Relaxed structures: MgCdPb2O4

Hydrostatic pressure was applied to MgCdPb2O4. The atoms and the lattice relaxed at each pressure.

MgCdPb2O4 (P4mm), at 2 GPa, relaxed in rev-vdW-DF2 (VASP):
{"group": "P4mm", "cell": {"a": 4.101, "c": 7.808}, "sites": [["Cd", "1b", 0.5, 0.5, 0.8909], ["Mg", "1b", 0.5, 0.5, 0.4335], ["O", "2c", 0, 0.5, 0.4717], ["O", "2c", 0, 0.5, 0.985], ["Pb", "1a", 0, 0, 0.1364], ["Pb", "1a", 0, 0, 0.6257]]}

MgCdPb2O4 (P4mm), at 4 GPa, relaxed in rev-vdW-DF2 (VASP):
{"group": "P4mm", "cell": {"a": 4.089, "c": 7.501}, "sites": [["Cd", "1b", 0.5, 0.5, 0.8862], ["Mg", "1b", 0.5, 0.5, 0.4305], ["O", "2c", 0, 0.5, 0.4701], ["O", "2c", 0, 0.5, 0.984], ["Pb", "1a", 0, 0, 0.1427], ["Pb", "1a", 0, 0, 0.6324]]}

MgCdPb2O4 (P4mm), at 6 GPa, relaxed in rev-vdW-DF2 (VASP):
{"group": "P4mm", "cell": {"a": 4.077, "c": 7.296}, "sites": [["Cd", "1b", 0.5, 0.5, 0.8825], ["Mg", "1b", 0.5, 0.5, 0.428], ["O", "2c", 0, 0.5, 0.469], ["O", "2c", 0, 0.5, 0.9833], ["Pb", "1a", 0, 0, 0.1474], ["Pb", "1a", 0, 0, 0.6376]]}
